Relaxed structures from a DFT study of interstitial Mo in Ga2O3 (C2/m)

They can include metastable forms and reference structures, such as a clean host or a free molecule. Learned potentials proposed many of the starting structures, and made any amorphous part.

A periodic cell (Ga32MoO48, charge +4, atomic moments summing to 1.9 μB), relaxed in r2SCAN:
81
Lattice="7.5168 1.5199 -5.6385 -6.1282 7.5993 -0.0024 4.7396 7.5993 5.6432" pbc="T T T"
O 3.404 6.084 -5.299
Ga 5.333 3.07 -4.741
Ga 5.277 6.066 -4.588
O 7.193 3.036 -4.311
O 1.058 7.561 -4.275
Ga 8.113 4.58 -3.979
Ga 2.058 6.049 -4.005
Ga 1.984 9.1 -3.95
O 4.89 1.506 -3.704
O 4.943 4.515 -3.459
O 4.867 7.542 -3.388
O 2.563 6.065 -2.23
O 8.626 7.619 -2.23
O 2.551 9.126 -2.2
O 2.514 12.152 -2.229
O 2.818 2.938 -2.148
Ga -1.601 9.305 -2.022
Ga 5.374 4.52 -1.671
Ga -0.723 6.171 -1.657
Ga 5.486 7.541 -1.677
Ga 5.512 10.675 -1.717
O 0.331 4.635 -1.424
O 0.061 10.444 -1.387
O 6.41 12.223 -1.399
O 6.408 6.002 -1.348
O 0.195 7.772 -1.319
O 6.371 9.108 -1.293
Ga 8.315 6.077 -1.081
Ga 2.228 7.574 -1.136
Ga 2.264 10.664 -1.109
Ga 2.212 4.603 -1.017
Ga 8.288 9.094 -1.021
Ga 2.046 1.515 -0.887
O 10.217 9.12 -0.463
O 4.125 7.614 -0.363
O 4.15 10.647 -0.369
O 4.083 13.646 -0.377
O 4.055 4.604 -0.321
O -2.054 6.092 -0.327
O -2.084 9.131 -0.234
Mo -0.06 9.115 0.22
O 2.015 6.18 0.342
O 8.171 7.542 0.307
O 1.986 9.153 0.321
O 8.166 10.678 0.303
O 2.016 12.08 0.338
O 1.962 3.083 0.352
O -4.172 7.598 0.372
Ga 4.383 9.136 0.77
Ga 3.938 15.136 0.948
Ga 3.92 6.122 1.016
Ga 3.912 12.17 1.025
Ga -2.385 7.529 1.167
Ga -2.378 10.756 1.174
O -0.337 4.594 1.346
O -0.409 10.671 1.321
O 5.819 6.143 1.446
O -0.409 7.618 1.37
O 5.817 12.087 1.445
O 6.031 9.118 1.51
Ga 0.664 6.107 1.642
Ga 0.659 12.169 1.642
Ga 6.981 7.552 1.724
Ga 6.978 10.681 1.712
O 3.477 4.694 2.242
O 3.53 7.794 2.175
O -2.655 9.148 2.216
Ga 2.196 9.159 2.171
O 3.527 10.516 2.196
O 3.546 13.668 2.203
O 1.195 12.163 3.397
O 1.017 9.133 3.457
O 1.384 15.318 3.499
Ga 4.092 7.62 3.981
Ga 4.069 10.74 4.006
Ga -2.082 12.226 3.986
O 5.019 9.182 4.219
O -1.03 13.73 4.213
Ga 0.77 10.694 4.608
Ga 0.864 13.67 4.588
O 2.696 10.667 5.236

A periodic cell (Ga32MoO48, charge +2, atomic moments summing to 1.9 μB), relaxed in r2SCAN:
81
Lattice="7.5168 1.5199 -5.6385 -6.1282 7.5993 -0.0024 4.7396 7.5993 5.6432" pbc="T T T"
O 3.384 6.082 -5.276
Ga 5.278 3.052 -4.65
Ga 5.294 6.061 -4.566
O 7.158 3.016 -4.262
O 1.039 7.551 -4.26
Ga 2.016 9.087 -4.081
Ga 8.126 4.554 -4.007
Ga 2.02 6.02 -4.014
O 4.824 1.479 -3.584
O 4.962 4.521 -3.404
O 4.86 7.531 -3.397
O 2.626 9.091 -2.369
O 2.555 12.155 -2.257
O 2.529 6.024 -2.25
O 8.653 7.605 -2.194
O 2.627 3.007 -2.134
Ga -0.951 9.089 -1.877
Ga 5.523 7.541 -1.699
Ga 5.527 10.654 -1.73
Ga 5.392 4.502 -1.624
Ga -0.73 6.084 -1.63
O 0.276 4.55 -1.414
O 6.432 5.997 -1.352
O 6.418 12.204 -1.377
O 0.243 7.676 -1.312
O 6.409 9.102 -1.316
O 0.249 10.515 -1.318
Ga 2.311 7.573 -1.222
Ga 2.327 10.617 -1.222
Ga 8.324 6.046 -1.07
Ga 2.144 1.51 -1.01
Ga 2.172 4.56 -1.033
Ga 8.293 9.061 -0.942
O 4.17 7.547 -0.393
O 4.174 10.661 -0.4
O 4.072 13.636 -0.362
O 4.036 4.585 -0.339
O -2.076 6.054 -0.34
O -1.967 9.115 -0.284
O 10.229 9.06 -0.348
O 2.209 9.102 0.038
O 2.001 6.136 0.319
O 8.141 7.528 0.346
O -4.128 7.602 0.307
O 2.014 12.091 0.342
O 1.976 3.025 0.354
Mo 0.175 9.123 0.428
O 8.13 10.661 0.436
Ga 4.185 9.113 0.782
Ga 3.884 6.096 1.013
Ga 3.867 12.136 1.036
Ga 3.909 15.128 0.984
Ga -2.34 7.53 1.124
Ga -2.36 10.72 1.133
O -0.317 4.578 1.373
O 5.779 6.111 1.442
O -0.483 10.743 1.415
O 5.759 12.082 1.429
O -0.462 7.521 1.453
O 5.9 9.095 1.459
Ga 0.681 6.101 1.664
Ga 6.884 7.559 1.709
Ga 0.652 12.154 1.653
Ga 6.863 10.638 1.754
Ga 1.906 9.135 2.135
O 3.427 4.661 2.234
O 3.413 7.76 2.168
O -2.651 9.126 2.206
O 3.427 10.472 2.185
O 3.548 13.651 2.224
O 1.185 12.137 3.42
O 1.264 15.224 3.466
O 1.241 9.116 3.769
Ga 4.01 7.601 3.965
Ga 4.004 10.646 3.993
Ga -2.111 12.187 3.968
O 5.002 9.122 4.248
O -1.093 13.705 4.225
Ga 0.828 13.662 4.562
Ga 0.767 10.692 4.685
O 2.707 10.676 5.328

A periodic cell (Ga32MoO48, charge +6), relaxed in r2SCAN:
81
Lattice="7.5168 1.5199 -5.6385 -6.1282 7.5993 -0.0024 4.7396 7.5993 5.6432" pbc="T T T"
Ga 5.331 3.03 -4.691
Ga 5.291 6.062 -4.685
O 1.138 7.435 -4.407
O 7.189 2.982 -4.266
Ga 2.099 9.057 -4.023
Ga 2.332 6.017 -3.757
O 4.843 1.588 -3.48
O 4.71 4.544 -3.547
O 4.816 7.563 -3.524
O 2.642 12.131 -2.285
O 8.743 7.469 -2.245
O 2.492 9.143 -2.232
Mo 4.601 12.131 -2.236
O 2.697 3.084 -2.015
O 2.684 6.1 -2.038
Ga 5.299 4.608 -1.783
Ga 5.349 7.666 -1.755
Ga -0.672 6.071 -1.717
Ga -0.716 9.114 -1.735
O 6.335 6.096 -1.516
O 0.3 7.606 -1.471
O 6.523 9.061 -1.511
O 0.319 4.556 -1.432
O 0.181 10.696 -1.42
O 6.339 12.127 -1.372
Ga 8.439 9.016 -1.196
Ga 2.165 1.496 -1.033
Ga 8.162 6.121 -1.016
Ga 2.178 7.66 -1.013
Ga 2.045 10.581 -1.03
Ga 2.149 4.605 -0.909
O 4.189 10.83 -0.516
O 4.209 13.456 -0.506
O -2.053 6.023 -0.44
O -2.011 9.041 -0.354
O 10.234 9.064 -0.352
Ga 6.041 10.404 -0.394
Ga 6.048 13.875 -0.415
O 4.11 4.646 -0.296
O 4.097 7.742 -0.341
O 8.014 10.628 0.219
O 1.994 12.162 0.237
O 7.99 13.652 0.215
O -4.075 7.629 0.321
O 8.172 7.562 0.311
O 1.995 9.166 0.347
O 2.084 3.041 0.4
O 2.044 6.096 0.417
Ga -2.061 10.627 0.662
Ga -2.211 7.482 0.934
Ga 3.958 6.205 0.961
Ga 3.873 12.172 1.047
Ga 3.819 9.098 1.131
Ga 3.822 15.256 1.12
O -0.349 4.526 1.332
O 5.821 6.131 1.32
O -0.36 7.565 1.35
O 5.896 9.327 1.261
O 5.972 12.156 1.324
O -0.35 10.641 1.402
Ga 0.611 3.003 1.518
Ga 6.794 7.678 1.585
Ga 0.622 9.089 1.644
Ga 0.659 12.186 1.585
Ga 0.651 6.049 1.661
Ga 7.138 10.733 1.895
O 3.562 10.662 2.145
O 3.564 13.686 2.144
O 3.569 7.59 2.211
O -2.645 9.257 2.327
O 3.492 4.382 2.369
O 1.224 12.143 3.333
O 1.218 15.3 3.332
O 1.237 9.082 3.371
Ga 4.064 10.639 3.922
Ga 4.066 7.56 3.972
O -0.975 13.697 4.121
O 5.033 9.119 4.228
Ga 0.946 10.625 4.431
Ga 0.919 13.745 4.381
O 2.709 10.617 5.251

A periodic cell (Ga32MoO48, charge +3, atomic moments summing to 0.9 μB), relaxed in r2SCAN:
81
Lattice="7.5168 1.5199 -5.6385 -6.1282 7.5993 -0.0024 4.7396 7.5993 5.6432" pbc="T T T"
O 3.393 6.095 -5.281
Ga 5.287 3.064 -4.67
Ga 5.29 6.069 -4.57
O 7.159 3.023 -4.281
O 1.038 7.558 -4.271
Ga 1.999 9.093 -4.054
Ga 8.107 4.562 -4.001
Ga 2.028 6.035 -4.016
O 4.83 1.494 -3.621
O 4.975 4.523 -3.409
O 4.893 7.552 -3.399
O 2.631 9.097 -2.342
O 2.538 12.151 -2.252
O 2.529 6.047 -2.247
O 8.646 7.608 -2.207
O 2.668 3.006 -2.131
Ga -1.124 9.061 -1.892
Ga 5.526 7.532 -1.69
Ga 5.534 10.664 -1.712
Ga 5.402 4.476 -1.628
Ga -0.724 6.109 -1.635
O 0.287 4.575 -1.424
O 6.424 12.223 -1.406
O 6.426 5.981 -1.343
O 0.207 7.746 -1.306
O 6.411 9.101 -1.335
O 0.218 10.445 -1.309
Ga 2.304 7.585 -1.206
Ga 2.327 10.619 -1.207
Ga 8.321 6.052 -1.072
Ga 2.099 1.532 -0.991
Ga 2.185 4.573 -1.04
Ga 8.298 9.078 -0.969
O 4.169 7.565 -0.387
O 10.218 9.086 -0.385
O 4.172 10.654 -0.392
O 4.073 13.642 -0.369
O 4.049 4.583 -0.331
O -2.064 6.083 -0.332
O -1.998 9.137 -0.235
O 2.17 9.108 0.089
O 2.009 6.15 0.313
O 8.151 7.535 0.329
O -4.146 7.616 0.316
O 2.018 12.087 0.344
O 1.959 3.045 0.355
Mo 0.106 9.156 0.415
O 8.14 10.677 0.396
Ga 4.242 9.117 0.782
Ga 3.903 6.106 1.003
Ga 3.884 12.153 1.032
Ga 3.915 15.139 0.966
Ga -2.364 7.544 1.131
Ga -2.392 10.737 1.145
O -0.322 4.593 1.36
O -0.403 7.571 1.376
O -0.444 10.739 1.363
O 5.776 12.089 1.421
O 5.798 6.14 1.454
O 5.939 9.11 1.468
Ga 0.705 6.088 1.658
Ga 6.928 7.579 1.719
Ga 6.899 10.658 1.748
Ga 0.68 12.197 1.662
Ga 1.971 9.166 2.095
O 3.45 4.678 2.233
O 3.414 7.782 2.155
O -2.621 9.14 2.213
O 3.43 10.485 2.177
O 3.551 13.666 2.22
O 1.197 12.159 3.421
O 1.335 15.271 3.481
O 1.162 9.13 3.664
Ga 4.015 7.614 3.952
Ga 4.01 10.676 3.989
Ga -2.1 12.211 3.977
O 4.996 9.142 4.221
O -1.076 13.73 4.213
Ga 0.84 13.682 4.573
Ga 0.771 10.699 4.667
O 2.699 10.679 5.303

A periodic cell (Ga32MoO48, charge +3, atomic moments summing to 2.8 μB), relaxed in r2SCAN:
81
Lattice="7.5168 1.5199 -5.6385 -6.1282 7.5993 -0.0024 4.7396 7.5993 5.6432" pbc="T T T"
O 3.391 6.071 -5.297
Ga 5.306 3.059 -4.718
Ga 5.271 6.053 -4.588
O 7.172 3.015 -4.268
O 1.05 7.58 -4.269
Ga 8.134 4.553 -3.991
Ga 2.038 6.05 -4.012
Ga 2.038 9.101 -3.997
O 4.803 1.495 -3.676
O 4.929 4.508 -3.453
O 4.836 7.526 -3.395
O 2.534 6.066 -2.236
O 8.628 7.602 -2.224
O 2.547 9.111 -2.226
O 2.539 12.15 -2.237
O 2.702 3.022 -2.14
Ga -1.072 9.097 -1.958
Ga 5.36 4.506 -1.664
Ga -0.749 6.096 -1.657
Ga 5.485 7.532 -1.696
Ga 5.514 10.661 -1.74
O 0.308 4.595 -1.41
O 6.405 5.994 -1.36
O 6.397 12.209 -1.369
O 0.177 7.709 -1.337
O 6.357 9.096 -1.273
O 0.178 10.509 -1.349
Ga 8.309 6.062 -1.084
Ga 2.246 7.569 -1.142
Ga 2.264 10.659 -1.129
Ga 2.164 1.528 -0.984
Ga 2.2 4.579 -1.037
Ga 8.275 9.076 -1.02
O 4.134 7.595 -0.37
O 10.213 9.111 -0.443
O 4.152 10.65 -0.383
O 4.076 13.646 -0.377
O 4.045 4.613 -0.328
O -2.064 6.052 -0.329
O -2.007 9.13 -0.306
O 1.997 6.176 0.334
O 8.159 7.534 0.306
O -4.13 7.606 0.345
Mo 0.011 9.134 0.344
O 2.077 9.129 0.283
O 8.151 10.668 0.314
O 2.015 12.083 0.347
O 1.985 3.056 0.36
Ga 4.354 9.133 0.76
Ga 3.927 15.139 0.936
Ga 3.902 6.113 1.016
Ga 3.903 12.162 1.02
Ga -2.344 7.519 1.144
Ga -2.361 10.751 1.161
O -0.341 4.556 1.351
O 5.8 6.16 1.443
O -0.463 10.741 1.439
O 5.798 12.091 1.433
O -0.453 7.548 1.474
O 6.003 9.123 1.512
Ga 0.642 6.086 1.643
Ga 0.637 12.186 1.644
Ga 6.967 7.567 1.722
Ga 6.966 10.683 1.73
O 3.439 4.695 2.24
O 3.509 7.778 2.19
O -2.665 9.134 2.2
Ga 2.164 9.136 2.163
O 3.51 10.493 2.204
O 3.551 13.664 2.196
O 1.196 12.156 3.401
O 1.031 9.119 3.493
O 1.338 15.242 3.488
Ga 4.096 7.608 3.991
Ga 4.08 10.678 4.014
Ga -2.099 12.202 3.971
O -1.055 13.701 4.232
O 5.053 9.143 4.26
Ga 0.763 10.689 4.608
Ga 0.85 13.664 4.578
O 2.694 10.641 5.241

A periodic cell (Ga32MoO48, charge +5, atomic moments summing to 0.9 μB), relaxed in r2SCAN:
81
Lattice="7.5168 1.5199 -5.6385 -6.1282 7.5993 -0.0024 4.7396 7.5993 5.6432" pbc="T T T"
Ga 5.302 3.029 -4.684
Ga 5.285 6.081 -4.688
O 1.154 7.437 -4.392
O 7.17 2.973 -4.3
Ga 2.093 9.069 -4.024
Ga 2.366 6.058 -3.73
O 4.866 1.562 -3.488
O 4.726 4.55 -3.538
O 4.799 7.573 -3.507
O 8.728 7.453 -2.258
O 2.577 12.131 -2.299
O 2.494 9.131 -2.231
Mo 4.584 12.257 -2.221
O 2.675 3.088 -2.055
O 2.712 6.092 -2.011
Ga 5.275 4.577 -1.759
Ga -0.69 6.076 -1.7
Ga 5.333 7.64 -1.743
Ga -0.711 9.105 -1.737
O 6.306 6.072 -1.502
O 0.311 7.599 -1.471
O 6.537 9.017 -1.529
O 0.313 4.561 -1.435
O 0.196 10.683 -1.439
O 6.426 12.12 -1.363
Ga 8.452 8.999 -1.2
Ga 2.172 1.503 -1.044
Ga 8.138 6.094 -1.042
Ga 2.182 7.654 -0.997
Ga 2.066 10.591 -1.047
Ga 2.149 4.587 -0.901
Ga 6.039 10.405 -0.497
O 4.198 10.86 -0.526
O 4.216 13.491 -0.483
O -2.054 6.053 -0.415
O -2.023 9.044 -0.392
O 10.237 9.051 -0.361
Ga 6.085 13.813 -0.385
O 4.098 4.591 -0.264
O 4.096 7.727 -0.327
O 8.021 10.609 0.23
O 2.003 12.163 0.245
O 8.171 7.548 0.297
O -4.088 7.63 0.314
O 2.01 9.169 0.348
O 8.028 13.665 0.251
O 2.041 3.044 0.373
O 2.036 6.094 0.421
Ga -2.089 10.557 0.746
Ga 3.948 6.16 0.994
Ga -2.25 7.58 1.04
Ga 3.875 12.174 1.05
Ga 3.831 9.088 1.134
Ga 3.835 15.237 1.099
O 5.883 9.335 1.21
O -0.363 4.526 1.325
O 5.825 6.133 1.32
O -0.358 7.575 1.332
O 5.97 12.223 1.333
O -0.316 10.652 1.376
Ga 0.593 2.991 1.527
Ga 0.628 6.05 1.648
Ga 6.796 7.686 1.569
Ga 0.625 9.094 1.643
Ga 0.669 12.194 1.594
Ga 7.068 10.755 1.861
O 3.579 10.659 2.147
O 3.586 7.579 2.221
O -2.606 9.277 2.229
O 3.56 13.685 2.153
O 3.504 4.482 2.363
O 1.243 12.154 3.342
O 1.199 15.299 3.321
O 1.256 9.061 3.365
Ga 4.062 10.636 3.933
Ga 4.086 7.537 3.983
O 5.037 9.112 4.202
O -0.967 13.669 4.159
Ga 0.937 10.614 4.416
Ga 0.926 13.755 4.407
O 2.699 10.614 5.244

A periodic cell (Ga32MoO48, charge +3, atomic moments summing to 2.8 μB), relaxed in r2SCAN:
81
Lattice="7.5168 1.5199 -5.6385 -6.1282 7.5993 -0.0024 4.7396 7.5993 5.6432" pbc="T T T"
O 3.387 6.121 -5.257
Ga 5.231 2.99 -4.472
Ga 5.242 6.167 -4.457
O 1.077 7.644 -4.288
O 7.14 3.07 -4.248
Ga 2.048 9.189 -3.989
Ga 2.026 6.131 -3.941
O 4.89 1.474 -3.394
O 4.875 4.585 -3.412
O 4.899 7.703 -3.384
O 2.646 3.032 -2.202
O 2.63 6.137 -2.225
O 8.703 7.616 -2.224
O 2.527 9.163 -2.206
O 2.428 12.177 -2.083
Ga 5.527 4.595 -1.712
Ga -0.632 9.081 -1.682
Ga 5.406 10.633 -1.669
Ga -0.656 6.029 -1.635
Ga 5.453 7.659 -1.636
O 6.362 12.185 -1.45
O 0.371 4.542 -1.372
O 6.489 9.187 -1.432
O 6.419 6.14 -1.327
O 0.32 7.569 -1.337
O 0.258 10.636 -1.273
Ga 2.273 1.457 -1.148
Ga 2.289 4.623 -1.142
Ga 2.22 7.622 -1.059
Ga 8.301 6.146 -0.994
Ga 8.384 9.102 -1.022
Ga 2.166 10.614 -0.973
Ga 8.056 12.16 -0.757
O 4.157 4.593 -0.365
O -1.987 9.101 -0.362
O 4.088 10.641 -0.39
O 4.083 13.704 -0.366
O -2.039 6.077 -0.339
O 4.107 7.612 -0.349
O 10.212 9.13 -0.341
Mo 0.001 3.052 0.02
O 2.079 3.056 0.283
O 2.056 6.078 0.365
O -4.081 7.632 0.359
O 8.16 7.6 0.37
O 2.06 9.107 0.377
O 8.113 10.622 0.393
O 2.053 12.178 0.396
Ga -1.885 10.655 0.775
Ga 3.891 6.112 1.045
Ga -2.22 7.604 1.015
Ga 3.966 9.067 1.009
Ga 3.973 12.201 0.982
Ga 3.916 15.191 1.076
O 5.877 12.176 1.298
O -0.366 4.579 1.373
O -0.332 7.64 1.449
O 5.846 9.078 1.35
O 5.787 6.028 1.459
O -0.198 10.633 1.48
Ga 0.66 6.062 1.639
Ga 6.816 7.561 1.663
Ga 0.757 9.074 1.683
Ga 6.742 10.621 1.737
Ga 0.754 12.188 1.696
Ga 2.029 3.062 2.124
O 3.693 10.637 2.081
O 3.435 4.423 2.201
O 3.568 7.598 2.245
O -2.692 9.296 2.182
O 3.607 13.649 2.222
O 1.235 15.125 3.412
O 1.338 9.275 3.468
O 1.338 12.007 3.48
Ga 2.765 10.639 3.554
Ga 4.089 7.635 4.023
Ga -2.114 12.22 3.987
O -1.038 13.663 4.215
O 5.099 9.131 4.29
Ga 0.848 13.694 4.644
O 2.662 10.642 5.391

A periodic cell (Ga32MoO48, charge +3, atomic moments summing to 2.8 μB), relaxed in r2SCAN:
81
Lattice="7.5168 1.5199 -5.6385 -6.1282 7.5993 -0.0024 4.7396 7.5993 5.6432" pbc="T T T"
O 3.44 6.09 -5.285
Ga 5.637 3.066 -4.877
Ga 5.277 6.125 -4.606
O 7.319 3.045 -4.165
O 1.052 7.651 -4.204
Ga 8.27 4.603 -3.952
Ga 2.04 6.069 -4.015
Ga 2.145 9.084 -3.97
O 4.828 1.709 -3.465
Ga 3.422 3.071 -3.527
O 4.824 4.435 -3.452
O 4.955 7.61 -3.405
O 2.569 6.106 -2.239
O 8.748 7.54 -2.237
O 2.725 9.285 -2.184
O 2.725 12.02 -2.171
O 2.426 3.069 -2.097
Ga 4.15 10.651 -2.099
Ga 5.399 4.635 -1.663
Ga -0.677 6.149 -1.652
Ga -0.72 9.126 -1.678
Ga 5.476 7.647 -1.626
O 0.232 10.68 -1.459
O 6.476 6.076 -1.432
O 0.359 7.677 -1.446
O 6.484 9.143 -1.36
O 6.494 12.154 -1.377
O 0.286 4.628 -1.34
Ga 8.395 9.071 -1.156
Ga 2.162 1.508 -0.984
Ga 2.168 4.636 -1.008
Ga 8.36 6.111 -1.005
Ga 2.255 7.593 -1.037
Ga 1.928 10.655 -0.769
O 4.079 4.596 -0.376
O -2.022 6.105 -0.362
O 4.08 7.621 -0.353
O -2.041 9.136 -0.402
O 10.265 9.114 -0.368
O 4.041 10.657 -0.261
O 4.084 13.691 -0.346
Mo 6.121 10.661 0.011
O 8.196 10.667 0.276
O 2.049 3.068 0.383
O 2.028 6.092 0.357
O -4.07 7.598 0.364
O 8.17 7.646 0.355
O 1.979 9.115 0.38
O 1.994 12.215 0.373
Ga -2.163 7.561 0.996
Ga -2.159 10.694 0.972
Ga 3.902 15.219 1.011
Ga 3.911 6.083 1.068
Ga 3.835 9.082 1.159
Ga 3.85 12.259 1.17
O 5.81 6.136 1.349
O -0.284 7.572 1.337
O -0.256 10.673 1.288
O -0.343 4.522 1.448
O 5.742 9.162 1.383
O 5.754 12.186 1.365
Ga 0.686 6.056 1.65
Ga 6.78 7.682 1.643
Ga 0.609 9.117 1.725
Ga 0.638 12.227 1.69
O -2.435 9.13 2.069
O 3.6 4.543 2.214
O 3.493 7.565 2.236
O 3.478 10.677 2.218
O 3.506 13.795 2.245
O 1.252 9.126 3.43
O 1.239 12.229 3.408
O 1.134 15.256 3.424
Ga 4.103 7.572 3.949
Ga 4.132 10.684 3.918
Ga -2.05 12.122 3.998
O -1.071 13.661 4.294
O 4.992 9.126 4.362
Ga 0.895 10.716 4.491
Ga 0.829 13.715 4.572
O 2.764 10.683 5.267

A periodic cell (Ga64MoO96, charge +4, atomic moments summing to 1.9 μB), relaxed in r2SCAN:
161
Lattice="0 -12.1589 0 10.8679 0 5.6456 -2.7772 -6.0795 11.2817" pbc="T T T"
O -0.305 -10.612 1.349
O -0.303 -4.584 1.347
O -0.291 -1.518 1.312
O -0.295 -7.597 1.374
Ga 0.612 -12.137 1.742
Ga 0.714 -9.108 1.661
Ga 0.717 -6.087 1.66
Ga 0.61 -3.058 1.745
O 3.517 -10.58 2.242
O 3.567 -7.598 2.199
O 3.516 -4.616 2.241
O 3.483 -1.517 2.217
O 1.153 -9.126 3.44
O 1.151 -6.074 3.44
O 1.186 -12.168 3.464
O 1.186 -3.033 3.466
Ga 4.04 -10.617 4.006
Ga 4.075 -7.597 3.957
Ga 4.042 -4.578 4.004
Ga 4.003 -1.519 3.997
O 5.002 -12.155 4.247
O 5.002 -3.039 4.248
O 5.06 -9.118 4.264
O 5.06 -6.077 4.264
Ga 0.811 -13.68 4.64
Ga 0.828 -10.648 4.605
Ga 6.967 -9.115 4.561
Ga 0.846 -7.6 4.585
Ga 6.967 -6.078 4.561
Ga 0.829 -4.554 4.606
Ga 6.875 -12.132 4.659
Ga 6.876 -3.064 4.659
O 2.684 -13.681 5.319
O 8.806 -12.157 5.29
O 2.708 -10.647 5.304
O 8.849 -9.133 5.262
O 2.735 -7.6 5.253
O 8.849 -6.058 5.261
O 2.709 -4.555 5.303
O 8.808 -3.04 5.286
O 0.636 -12.146 6.022
O 6.777 -10.633 5.981
O 0.679 -9.125 5.992
O 6.802 -7.598 5.968
O 0.678 -6.076 5.993
O 6.777 -4.563 5.983
O 0.636 -3.06 6.024
O 6.75 -1.52 6.027
Ga 2.61 -9.149 6.622
Ga 8.673 -7.599 6.645
Ga 2.61 -6.054 6.62
Ga 2.518 -12.164 6.725
Ga 8.654 -10.631 6.679
Ga 8.655 -4.566 6.677
Ga 2.518 -3.041 6.726
Ga 8.636 -1.519 6.699
O -1.708 -13.681 7.025
O 4.426 -12.16 7.022
O 4.483 -9.123 7.037
O 4.483 -6.08 7.037
O 4.426 -3.044 7.023
O -1.722 -10.613 7.078
O -1.563 -7.602 7.101
O -1.726 -4.591 7.081
Ga -0.712 -15.199 7.307
Ga 5.41 -13.681 7.326
Ga -0.711 -12.165 7.306
Ga 5.446 -10.66 7.281
Ga -0.627 -9.177 7.282
Ga 5.482 -7.601 7.291
Ga -0.629 -6.028 7.282
Ga 5.446 -4.543 7.284
O 2.286 -7.601 7.732
O 8.325 -12.152 7.844
O 8.298 -9.111 7.821
O 8.297 -6.087 7.819
O 8.328 -3.047 7.843
O 2.164 -13.682 7.874
O 2.179 -10.593 7.869
O 2.183 -4.612 7.869
O 5.962 -10.692 9.047
O 5.964 -4.512 9.05
O -0.2 -15.22 9.071
O 5.919 -13.682 9.085
O -0.199 -12.14 9.069
O -0.106 -8.979 9.096
Ga 1.252 -7.596 9.129
O 5.998 -7.603 9.072
O -0.108 -6.221 9.098
Ga 8.87 -9.143 9.543
Ga 8.871 -6.061 9.54
Ga 2.672 -13.682 9.631
Ga 8.769 -12.172 9.622
Ga 2.677 -10.594 9.633
Ga 2.677 -4.61 9.634
Ga 8.767 -3.033 9.623
O 3.648 -15.228 9.92
O 9.778 -13.682 9.91
O 3.649 -12.135 9.917
O 9.787 -10.668 9.935
O 9.786 -4.536 9.936
O 3.695 -9.056 9.976
O 9.769 -7.602 9.98
O 3.697 -6.147 9.976
Ga 5.65 -9.182 10.115
Ga 5.656 -6.024 10.119
Ga 5.548 -15.182 10.239
Ga -0.547 -13.679 10.223
Ga 5.549 -12.182 10.239
Ga -0.548 -16.674 10.278
Ga -0.541 -10.682 10.268
Ga -0.906 -7.598 10.543
O 1.308 -16.767 10.938
O 7.436 -15.207 10.938
O 1.326 -13.679 10.925
O 7.438 -12.158 10.937
O 1.307 -10.591 10.937
O 7.515 -9.139 10.9
O 7.516 -6.07 10.898
O 1.298 -7.6 10.978
Mo 3.35 -7.6 11.296
O -0.731 -15.198 11.63
O 5.383 -13.679 11.641
O -0.73 -12.155 11.628
O 5.398 -10.583 11.632
O 5.395 -7.598 11.597
O 5.4 -4.616 11.634
O -0.809 -9.133 11.674
O -0.809 -6.058 11.67
Ga 7.64 -7.604 12.023
Ga 1.16 -15.176 12.326
Ga 7.254 -13.678 12.342
Ga 1.16 -12.179 12.327
Ga 7.257 -10.68 12.29
Ga 7.254 -4.521 12.298
Ga 1.04 -9.182 12.459
Ga 1.045 -6.012 12.46
O 3.06 -12.132 12.649
O 2.994 -9.061 12.593
O 2.998 -6.135 12.594
O 3.059 -15.222 12.652
Ga 4.029 -16.763 12.935
Ga 4.037 -13.676 12.937
Ga 4.028 -10.59 12.934
Ga 5.484 -7.595 13.446
O 6.909 -15.219 13.495
O 6.909 -12.135 13.495
O 6.832 -8.975 13.472
O 6.832 -6.218 13.476
O 4.528 -16.766 14.698
O 4.546 -13.676 14.694
O 4.523 -10.588 14.697
O 4.415 -7.597 14.819
Ga 7.418 -15.192 15.259
Ga 7.42 -12.156 15.259
Ga 7.35 -9.167 15.291
Ga 7.347 -6.024 15.294
O 8.434 -16.741 15.49
O 8.415 -13.675 15.54
O 8.44 -10.609 15.487
O 8.286 -7.595 15.477
